Trigonal Nb2WCo9 from first principles

This crystal was built from Ta2WCo9 (R3m; itself made from TaCo3 by substitution) by replacing Ta by Nb.

We optimised the atoms and lattice with plane-wave PBEsol in VASP, keeping the symmetry. We then ran r2SCAN (VASP) on the result. For comparison we relaxed it with the machine-learned potential PET-OMat-S.

Computing times, on virtual CPUs of a shared server
Method | k-points | One run
PBEsol (VASP) | 7×7×7 | 1.8 min on 4 CPUs
r2SCAN (VASP) | 7×7×7 | 3.2 min on 6 CPUs
PET-OMat-S | n/a | under 1 s on 1 CPU
One run is the wall time to compute the 12-atom cell from scratch, at fixed geometry with those k-points, plus any analysis of its bands, orbitals and charges, which differs between methods.

The density of states is a broadened average over interpolated bands, and can be 20% or more from the value at the Fermi level itself. The properties listed below are for a state with no moment on Co. The k-mesh alone can make changes of about 3% in the density of states, so its trend here is hardly resolved.

Trigonal, R3m (No. 160, hexagonal axes), with a = 5.066 Å, c = 18.407 Å
Co 9b (0.1650, 0.3299, 0.3323), 9b (0.0181, 0.5090, 0.2231), 9b (0.1746, 0.3492, 0.1112)
Nb 3a (0, 0, 0.0004), 3a (0, 0, 0.7808)
W 3a (0, 0, 0.2187)

Property | PBEsol | PET-OMat-S | r2SCAN
Formation energy (eV/atom) | −0.200 | −0.143 | n/a
Volume per atom (Å³) | 11.36 | 11.89 | n/a
Bulk modulus (GPa) | n/a | 222 | n/a
Density of states within 0.4 eV of E_F (states/eV per atom) | 0.97 | n/a | 0.84

It has no band gap in PBEsol, and the states at the Fermi level are mainly Co d.

At 0 K, PET-OMat-S finds no imaginary vibration in a supercell of 48 atoms.